Relaxed structures: Sc2PdAu

In Sc2PdAu, one Sc atom in 16 was replaced by Zr, Lu or Hf. All runs used one cell of 32 atoms, in which the atoms and the lattice relaxed.

Sc2PdAu (P4/mmm), relaxed in r2SCAN:
{"group": "P4/mmm", "cell": {"a": 3.344, "c": 6.666}, "sites": [["Au", "1d", 0.5, 0.5, 0.5], ["Pd", "1c", 0.5, 0.5, 0], ["Sc", "2g", 0, 0, 0.2429]]}

Sc2PdAu (P4/mmm), relaxed in PBEsol:
{"group": "P4/mmm", "cell": {"a": 3.316, "c": 6.615}, "sites": [["Au", "1d", 0.5, 0.5, 0.5], ["Pd", "1c", 0.5, 0.5, 0], ["Sc", "2g", 0, 0, 0.2427]]}

Sc2PdAu (P4/mmm), relaxed in HSE06:
{"group": "P4/mmm", "cell": {"a": 3.351, "c": 6.686}, "sites": [["Au", "1d", 0.5, 0.5, 0.5], ["Pd", "1c", 0.5, 0.5, 0], ["Sc", "2g", 0, 0, 0.2427]]}

Zr substituting for Sc in Sc2PdAu (P4/mmm), 1 in 16, relaxed in r2SCAN:
{"group": "I4mm", "cell": {"a": 9.463, "c": 13.368}, "sites": [["Au", "8d", 0, 0.2516, 0.7502], ["Au", "8d", 0, 0.2527, 0.2501], ["Pd", "8d", 0, 0.244, 0.9981], ["Pd", "8d", 0, 0.2496, 0.5009], ["Sc", "2a", 0, 0, 0.1247], ["Sc", "2a", 0, 0, 0.3783], ["Sc", "2a", 0, 0, 0.6208], ["Sc", "4b", 0, 0.5, 0.1204], ["Sc", "4b", 0, 0.5, 0.3793], ["Sc", "8c", 0.2482, 0.2482, 0.3788], ["Sc", "8c", 0.25, 0.25, 0.6216], ["Zr", "2a", 0, 0, 0.878]]}

Zr substituting for Sc in Sc2PdAu (P4/mmm), 1 in 16, relaxed in PBEsol:
{"group": "I4mm", "cell": {"a": 9.383, "c": 13.252}, "sites": [["Au", "8d", 0, 0.2519, 0.7498], ["Au", "8d", 0, 0.2519, 0.2503], ["Pd", "8d", 0, 0.2458, 0.9987], ["Pd", "8d", 0, 0.2492, 0.5007], ["Sc", "2a", 0, 0, 0.1241], ["Sc", "2a", 0, 0, 0.3786], ["Sc", "2a", 0, 0, 0.621], ["Sc", "4b", 0, 0.5, 0.1203], ["Sc", "4b", 0, 0.5, 0.3793], ["Sc", "8c", 0.2485, 0.2485, 0.3788], ["Sc", "8c", 0.2499, 0.2499, 0.1214], ["Zr", "2a", 0, 0, 0.8781]]}

Zr substituting for Sc in Sc2PdAu (P4/mmm), 1 in 16, relaxed in HSE06:
{"group": "I4mm", "cell": {"a": 9.481, "c": 13.411}, "sites": [["Au", "8d", 0, 0.2502, 0.25], ["Au", "8d", 0, 0.2516, 0.7494], ["Pd", "8d", 0, 0.2439, 0.0024], ["Pd", "8d", 0, 0.2508, 0.4989], ["Sc", "2a", 0, 0, 0.3797], ["Sc", "2a", 0, 0, 0.6212], ["Sc", "2a", 0, 0, 0.8763], ["Sc", "4b", 0, 0.5, 0.1208], ["Sc", "4b", 0, 0.5, 0.3792], ["Sc", "8c", 0.2486, 0.2486, 0.621], ["Sc", "8c", 0.2499, 0.2499, 0.8787], ["Zr", "2a", 0, 0, 0.1214]]}

Lu substituting for Sc in Sc2PdAu (P4/mmm), 1 in 16, relaxed in r2SCAN:
{"group": "I4mm", "cell": {"a": 9.48, "c": 13.368}, "sites": [["Au", "8d", 0, 0.2506, 0.2504], ["Au", "8d", 0, 0.2544, 0.7476], ["Lu", "2a", 0, 0, 0.8787], ["Pd", "8d", 0, 0.2482, 0.4995], ["Pd", "8d", 0, 0.2543, 0.0025], ["Sc", "2a", 0, 0, 0.1236], ["Sc", "2a", 0, 0, 0.3783], ["Sc", "2a", 0, 0, 0.6212], ["Sc", "4b", 0, 0.5, 0.1207], ["Sc", "4b", 0, 0.5, 0.3786], ["Sc", "8c", 0.249, 0.249, 0.3785], ["Sc", "8c", 0.2499, 0.2499, 0.1214]]}

Lu substituting for Sc in Sc2PdAu (P4/mmm), 1 in 16, relaxed in PBEsol:
{"group": "I4mm", "cell": {"a": 9.4, "c": 13.265}, "sites": [["Au", "8d", 0, 0.2507, 0.2505], ["Au", "8d", 0, 0.255, 0.7475], ["Lu", "2a", 0, 0, 0.8786], ["Pd", "8d", 0, 0.2479, 0.4995], ["Pd", "8d", 0, 0.2542, 0.0026], ["Sc", "2a", 0, 0, 0.1232], ["Sc", "2a", 0, 0, 0.3782], ["Sc", "2a", 0, 0, 0.6213], ["Sc", "4b", 0, 0.5, 0.1205], ["Sc", "4b", 0, 0.5, 0.3789], ["Sc", "8c", 0.2493, 0.2493, 0.3786], ["Sc", "8c", 0.2499, 0.2499, 0.1213]]}

Lu substituting for Sc in Sc2PdAu (P4/mmm), 1 in 16, relaxed in HSE06:
{"group": "I4mm", "cell": {"a": 9.504, "c": 13.415}, "sites": [["Au", "8d", 0, 0.2505, 0.2505], ["Au", "8d", 0, 0.2549, 0.7472], ["Lu", "2a", 0, 0, 0.8791], ["Pd", "8d", 0, 0.2483, 0.4993], ["Pd", "8d", 0, 0.255, 0.0029], ["Sc", "2a", 0, 0, 0.1239], ["Sc", "2a", 0, 0, 0.3785], ["Sc", "2a", 0, 0, 0.621], ["Sc", "4b", 0, 0.5, 0.1205], ["Sc", "4b", 0, 0.5, 0.3786], ["Sc", "8c", 0.2488, 0.2488, 0.3785], ["Sc", "8c", 0.2499, 0.2499, 0.1213]]}

Hf substituting for Sc in Sc2PdAu (P4/mmm), 1 in 16, relaxed in r2SCAN:
{"group": "I4mm", "cell": {"a": 9.458, "c": 13.361}, "sites": [["Au", "8d", 0, 0.2488, 0.752], ["Au", "8d", 0, 0.2529, 0.249], ["Hf", "2a", 0, 0, 0.8784], ["Pd", "8d", 0, 0.2415, 0.9969], ["Pd", "8d", 0, 0.2514, 0.5013], ["Sc", "2a", 0, 0, 0.1244], ["Sc", "2a", 0, 0, 0.3783], ["Sc", "2a", 0, 0, 0.6202], ["Sc", "4b", 0, 0.5, 0.1211], ["Sc", "4b", 0, 0.5, 0.3793], ["Sc", "8c", 0.248, 0.248, 0.3788], ["Sc", "8c", 0.2497, 0.2497, 0.6214]]}

Hf substituting for Sc in Sc2PdAu (P4/mmm), 1 in 16, relaxed in PBEsol:
{"group": "I4mm", "cell": {"a": 9.374, "c": 13.26}, "sites": [["Au", "8d", 0, 0.2494, 0.2484], ["Au", "8d", 0, 0.2525, 0.7507], ["Hf", "2a", 0, 0, 0.1216], ["Pd", "8d", 0, 0.243, 0.0025], ["Pd", "8d", 0, 0.251, 0.499], ["Sc", "2a", 0, 0, 0.3797], ["Sc", "2a", 0, 0, 0.6214], ["Sc", "2a", 0, 0, 0.8757], ["Sc", "4b", 0, 0.5, 0.1207], ["Sc", "4b", 0, 0.5, 0.3792], ["Sc", "8c", 0.2481, 0.2481, 0.6211], ["Sc", "8c", 0.2498, 0.2498, 0.3786]]}

Hf substituting for Sc in Sc2PdAu (P4/mmm), 1 in 16, relaxed in HSE06:
{"group": "I4mm", "cell": {"a": 9.478, "c": 13.402}, "sites": [["Au", "8d", 0, 0.2486, 0.7514], ["Au", "8d", 0, 0.2518, 0.2497], ["Hf", "2a", 0, 0, 0.8789], ["Pd", "8d", 0, 0.2422, 0.9968], ["Pd", "8d", 0, 0.252, 0.5013], ["Sc", "2a", 0, 0, 0.1236], ["Sc", "2a", 0, 0, 0.3788], ["Sc", "2a", 0, 0, 0.6201], ["Sc", "4b", 0, 0.5, 0.1212], ["Sc", "4b", 0, 0.5, 0.3793], ["Sc", "8c", 0.2484, 0.2484, 0.379], ["Sc", "8c", 0.2498, 0.2498, 0.6212]]}
